Crystal record: YNi2Al (P4/mmm)

This crystal was modelled from ScNi2Al (P4/mmm) by replacing Sc by Y.

Structure relaxed by r2SCAN in our DFT code. Relaxed separately: PBEsol (our DFT code).

Computing times, on virtual CPUs of a shared AMD EPYC server
Method | k-points | One run
r2SCAN (our DFT code) | 12×12×6 | 35 s on 1 CPU
r2SCAN (VASP) | 12×12×6 | not given
PBEsol (our DFT code) | 12×12×6 | 25 s on 1 CPU
r2SCAN+rVV10 (VASP) | 12×12×6 | not given
mBEEF (VASP) | 12×12×6 | not given
HSE06 (our DFT code) | 10×10×5 | 50 s on 2 CPUs
HSEsol+SOC (our DFT code) | 10×10×5 | 1.8 min on 8 CPUs
PBEsol+DMFT (w2dynamics) | 18×18×8 | not given
One run is the wall time to compute the 4-atom cell from scratch, at fixed geometry with those k-points, plus any analysis of its bands, orbitals and charges, which differs between methods. DMFT's k-points and times are for primitive cells, which can have fewer atoms, and one run covers its bands and all the iterations of its loop.

A machine-learned potential finds that this structure, once disturbed, distorts and gains at least 100 meV per atom. The properties listed below are for a state with no moment on Ni. The plasma energy is the unscreened one, from the bands' slopes on the Fermi surface, which was sampled on a fine grid of its own, and not on the k-mesh. It is not the plasmon's energy, which is shifted by transitions between bands. Among metals that have been measured, Drude fits to optical data mostly come within 10% of such values for simple and noble metals. They are up to about 40% lower for transition metals and their compounds, and lower still for strongly correlated ones. The mean over directions is a root mean square. The product ρλ of resistivity and mean free path follows from the Fermi surface alone, which was sampled on a fine grid of its own, and not on the k-mesh. It assumes one mean free path λ for all electrons, and gives neither ρ nor λ by itself. The smaller it is, the less resistivity a thin film's or wire's surfaces add. As a guide to real films it is rough: among metals that have been measured, fits to resistivity against thickness match it for some, and are larger for most, at times tenfold. The mean over directions is a harmonic one.

The crystal is tetragonal (P4/mmm). Its primitive cell in fractional coordinates:
a, b, c = 3.051, 3.051, 6.523 Å; α, β, γ = 90°, 90°, 90°
Al 0 0 0.5
Y 0 0 0
Ni 0.5 0.5 0.3016
Ni 0.5 0.5 0.6984

Property | r2SCAN | PBEsol
Formation energy (eV/atom) | −0.388 | −0.417
Volume per atom (Å³) | 15.18 | 14.95
Drude plasma energy (mean over directions), in eV | 5.53 | 5.46
Resistivity times mean free path, ρλ (mean over directions), in 10⁻¹⁶ Ω m² | 9.18 | 9.23

It has no band gap in r2SCAN, and the states at the Fermi level are mainly Ni d and Y d. It has none in HSE06 or HSEsol+SOC either. RPA@r2SCAN in the program VASP has no result, as it didn't converge within the allowed steps. Dynamical mean-field theory (PBEsol+DMFT in w2dynamics; U = 8.5 eV and J = 0.93 eV on Ni d) describes the paramagnet at 600 K. Such results depend on U and J. The paramagnet is a Fermi liquid. It has a mass enhancement of 1.2 and no large unscreened d moment.

At 0 K, PBEsol finds no imaginary vibration at the zone centre, though the machine-learned potential PET-OMat-S finds it unstable, with imaginary vibration in a supercell of 16 atoms (down to 39i cm⁻¹).